Relaxed structures: FeTe2

Films of FeTe2 were cut with (001), (010) or (110) faces. Each has the bulk's composition, and bare surfaces. The in-plane lattice was held at the bulk's, and all atoms relaxed.

FeTe2 (Pnnm), relaxed in LDA (CP2K):
{"group": "Pnnm", "cell": {"a": 5.206, "b": 6.172, "c": 3.823}, "sites": [["Fe", "2a", 0, 0, 0], ["Te", "4g", 0.2281, 0.3599, 0]]}

The (001) surface of FeTe2 (Pnnm), 11.5 Å film, relaxed in PBEsol (GPAW) (doubtful):
18
Lattice="5.164 0 0 0 6.1561 0 0 0 22.5847" pbc="T T F"
Te 3.716 0.949 6.462
Te 1.448 5.207 6.462
Fe 2.582 3.078 6.816
Fe 0 0 8.409
Te 1.153 2.187 8.492
Te 4.011 3.969 8.492
Te 3.75 0.859 10.319
Te 1.414 5.297 10.319
Fe 2.582 3.078 10.371
Fe 0 0 12.214
Te 1.168 2.219 12.266
Te 3.996 3.937 12.266
Te 3.735 0.891 14.093
Te 1.429 5.265 14.093
Fe 2.582 3.078 14.176
Fe 0 0 15.768
Te 1.134 2.129 16.123
Te 4.03 4.027 16.123

The (001) surface of FeTe2 (Pnnm), 11.5 Å film, relaxed in LDA (CP2K) (doubtful):
18
Lattice="5.2058 0 0 0 6.1725 0 0 0 22.5847" pbc="T T F"
Te 3.747 0.973 6.471
Te 1.459 5.2 6.471
Fe 2.603 3.086 6.86
Fe 0 0 8.416
Te 1.154 2.183 8.504
Te 4.051 3.989 8.504
Te 3.782 0.867 10.323
Te 1.424 5.306 10.323
Fe 2.603 3.086 10.37
Fe 0 0 12.215
Te 1.179 2.22 12.262
Te 4.027 3.953 12.262
Te 3.757 0.903 14.08
Te 1.449 5.27 14.08
Fe 2.603 3.086 14.168
Fe 0 0 15.725
Te 1.144 2.113 16.113
Te 4.062 4.059 16.113

The (010) surface of FeTe2 (Pnnm), 12.3 Å film, relaxed in PBEsol (GPAW) (doubtful):
12
Lattice="3.8339 0 0 0 5.164 0 0 0 23.948" pbc="T T F"
Te 0 3.877 6.394
Fe 1.917 2.648 7.463
Te 0 1.174 8.158
Te 1.917 3.779 9.571
Fe 0 0.006 10.429
Te 1.917 1.427 11.296
Te 0 4.009 12.652
Fe 1.917 2.588 13.519
Te 0 1.197 14.377
Te 1.917 3.756 15.79
Fe 0 0.066 16.485
Te 1.917 1.295 17.554

The (010) surface of FeTe2 (Pnnm), 12.3 Å film, relaxed in LDA (CP2K) (doubtful):
12
Lattice="3.8233 0 0 0 5.2058 0 0 0 23.948" pbc="T T F"
Te 0 3.887 6.366
Fe 1.912 2.675 7.46
Te 0 1.183 8.147
Te 1.912 3.816 9.561
Fe 0 0.01 10.425
Te 1.912 1.443 11.299
Te 0 4.046 12.649
Fe 1.912 2.613 13.523
Te 0 1.213 14.387
Te 1.912 3.786 15.801
Fe 0 0.072 16.488
Te 1.912 1.284 17.582

The (110) surface of FeTe2 (Pnnm), 11.9 Å film, relaxed in PBEsol (GPAW) (doubtful):
18
Lattice="3.8339 0 0 0 8.0352 0 0 0 24.1674" pbc="T T F"
Te 0 1.352 6.572
Te 1.917 6.255 7.537
Fe 1.917 0.695 8.092
Fe 0 4.762 8.214
Te 1.917 3.181 8.6
Te 0 0.464 9.746
Te 0 5.676 10.448
Te 1.917 2.967 11.562
Fe 0 1.398 12.084
Fe 1.917 5.415 12.084
Te 1.917 7.864 12.605
Te 0 5.155 13.719
Te 0 2.331 14.421
Te 1.917 7.65 15.568
Fe 0 6.069 15.953
Fe 1.917 2.101 16.075
Te 1.917 4.575 16.63
Te 0 1.443 17.596

The (110) surface of FeTe2 (Pnnm), 11.9 Å film, relaxed in LDA (CP2K) (doubtful):
18
Lattice="3.8233 0 0 0 8.0746 0 0 0 24.1674" pbc="T T F"
Te 0 1.252 6.516
Te 1.912 6.294 7.497
Fe 1.912 0.706 8.067
Fe 0 4.813 8.212
Te 1.912 3.209 8.538
Te 0 0.48 9.741
Te 0 5.709 10.441
Te 1.912 2.986 11.547
Fe 0 1.404 12.084
Fe 1.912 5.442 12.084
Te 1.912 7.897 12.62
Te 0 5.175 13.727
Te 0 2.329 14.427
Te 1.912 7.675 15.63
Fe 0 6.071 15.956
Fe 1.912 2.103 16.1
Te 1.912 4.589 16.671
Te 0 1.557 17.651
